Relaxed structures: SnReS4

A uniaxial stress strained SnReS4 along [1-100]. Positive strain is tensile. The atoms and the rest of the lattice relaxed, so that the only stress is the imposed one.

SnReS4 (P-6m2), -3% uniaxial strain along [1-100], relaxed in PBE+D3(BJ) (VASP):
{"group": "Amm2", "cell": {"a": 11.675, "b": 3.475, "c": 5.733}, "sites": [["Re", "2b", 0.5, 0, 0.3284], ["S", "4c", 0.141, 0, 0.3435], ["S", "4c", 0.3788, 0, 0.9899], ["Sn", "2a", 0, 0, 0.0047]]}

SnReS4 (P-6m2), -1.5% uniaxial strain along [1-100], relaxed in PBE+D3(BJ) (VASP):
{"group": "Amm2", "cell": {"a": 11.67, "b": 3.447, "c": 5.822}, "sites": [["Re", "2b", 0.5, 0, 0.332], ["S", "4c", 0.1409, 0, 0.3375], ["S", "4c", 0.3791, 0, 0.9958], ["Sn", "2a", 0, 0, 0.0014]]}

SnReS4 (P-6m2), +1.5% uniaxial strain along [1-100], relaxed in PBE+D3(BJ) (VASP):
{"group": "Amm2", "cell": {"a": 11.644, "b": 3.385, "c": 5.999}, "sites": [["Re", "2b", 0.5, 0, 0.6654], ["S", "4c", 0.1409, 0, 0.6702], ["S", "4c", 0.3794, 0, 0.9965], ["Sn", "2a", 0, 0, 0.0012]]}

SnReS4 (P-6m2), +3% uniaxial strain along [1-100], relaxed in PBE+D3(BJ) (VASP):
{"group": "Amm2", "cell": {"a": 11.619, "b": 3.36, "c": 6.088}, "sites": [["Re", "2b", 0.5, 0, 0.6635], ["S", "4c", 0.1409, 0, 0.6737], ["S", "4c", 0.3795, 0, 0.9932], ["Sn", "2a", 0, 0, 0.0027]]}

SnReS4 (P-6m2), +3% uniaxial strain along [1-100], other dimensions held, relaxed in PBE+D3(BJ) (VASP):
{"group": "Amm2", "cell": {"a": 11.669, "b": 3.413, "c": 6.088}, "sites": [["Re", "2b", 0.5, 0, 0.6649], ["S", "4c", 0.14, 0, 0.671], ["S", "4c", 0.3806, 0, 0.9957], ["Sn", "2a", 0, 0, 0.0017]]}
